Orthorhombic Sr2CaWO6 from first principles

Sr2CaWO6 was built from Sr2CaWO6 (P21/c) by relaxing it anew from a structure of space group Pmm2.

How was it computed?
Structure relaxed by PBEsol in the program VASP. Also run on that structure: the hybrid PBE0@PBE (GPAW). Relaxed separately: the machine-learned potential MACE-MPA-0.

Computing times, on virtual CPUs of a shared server
Method | k-points | One run
PBEsol (VASP) | 4×3×4 | not given
TPSS (Quantum ESPRESSO) | 4×3×4 | 7.4 min on 16 CPUs
PBE0@PBE (GPAW) | 2×2×2 | not given
MACE-MPA-0 | n/a | under 1 s on 1 CPU
One run is the wall time to compute the 20-atom cell from scratch, at fixed geometry with those k-points, plus any analysis of its bands, orbitals and charges, which differs between methods.

The cell relaxed into a higher symmetry, space group 59. A machine-learned potential finds that this structure, once disturbed, distorts and gains at least 69 meV per atom. Spin-orbit coupling is left out of the properties listed below, though the crystal holds W. In PBEsol, the conduction edge lies off the points of symmetry and was only roughly located, which at times puts the electron mass 10% or more off.

Where are the atoms?
The crystal is orthorhombic, Pmmn (No. 59, origin choice 1), with a = 5.735 Å, b = 8.229 Å, c = 6.046 Å. Its sites are O 4f (0.232, 0, 0.005), 4f (0.247, 0, 0.561), 4e (0, 0.233, 0.783); Ca 2b (1/2, 0, 0.277); Sr 4e (0, 0.268, 0.200); W 2a (0, 0, 0.765).

What does the calculation predict?
Property | Method and value
Band gap (eV) | PBEsol gives 2.81, PBE0@PBE gives 5.35
Formation energy (eV/atom) | PBEsol gives −2.841
Volume per atom (Å³) | PBEsol gives 14.27, MACE-MPA-0 gives 14.92
Harmonic-mean electron mass (m_e) | PBEsol gives 1.227

In PBEsol the gap is indirect; the valence edge is mainly O p; the conduction edge is mainly W d.

What has been measured?
A sample of this composition has been made, with a cell that fits P21/c (Andrews et al., 2015).

What is known of its stability?
At 0 K, PBEsol finds it unstable, with imaginary vibration at the zone centre (down to 162i cm⁻¹). In PBEsol another structure, of space group P21/c, lies 69 meV/atom lower.